TbCo4Al8 (I4/mmm)

The starting structure is that of SmFe4Al8 (I4/mmm), with Sm replaced by Tb, and Fe replaced by Co.

Method
VASP relaxed the atoms and the lattice in PBE, with PBE PAW potentials (Al, Co, Tb_3), a 520 eV cutoff, Gaussian smearing of 0.1 eV and 6×6×6 k-points along the computed cell's own vectors. The spins are collinear and spin–orbit coupling is left out, so no moment has an orbital part. An atom's moment is the part within a sphere round it, so the atoms' moments needn't add up to the cell's.

Computing times, on virtual CPUs of a shared server
Method | k-points | Work | Runs | Total CPU time
PBE (VASP) | 6×6×6 | 1 cell of 13 atoms, relaxed | 6 | 5.6 h
A total includes any relaxation, mostly from another method's geometry, and further runs for band edges, spin states, other properties or references, whose cells and meshes can differ.

The 4f electrons of Tb are frozen in the core, as in Tb³⁺, so no computed moment includes theirs. By Hund's rules the free ion has 9 μB, from spin and orbit together, and a crystal's field can lower that. The PBE formation energy is against the pure elements, each relaxed by the same method, and has no fitted corrections. In a test on known compounds, such values lay typically 0.05 eV per atom from measured enthalpies, and over 0.18 in one case of ten. It doesn't show whether the crystal is stable against other compounds.

Results
Net spin moment of the 13-atom cell, without the 4f electrons of Tb: PBE gives 0.00 μB
Formation energy: PBE gives −0.510 eV/atom
Volume: PBE gives 14.32 Å³ per atom

In PBE the state given has no atom with a moment of 0.1 μB or more, and no gap or one of under 0.1 eV. Its spins started with sizes of 2.5 μB on Co. The crystal was first relaxed from a start with parallel spins, and two other patterns of signs were then tried at that geometry. Both ended with much the same moments as the first. An order that wasn't tried may lie lower. The relaxation kept the symmetry of the atoms and their starting spins. Any distortions of under 0.02 Å were then averaged out.

Structure
The crystal is tetragonal, I4/mmm (No. 139), with a = 8.540 Å, c = 5.104 Å. These and the sites are of the conventional cell, and the computed one has 13 atoms.

Element | Site | Position | Spin moment in PBE, without the 4f electrons of Tb (μB)
Al | 8i | 0, 0.3400, 0 | 0.00
Al | 8j | 0, 0.2229, 1/2 | 0.00
Co | 8f | 1/4, 1/4, 1/4 | 0.00
Tb | 2a | 0, 0, 0 | 0.00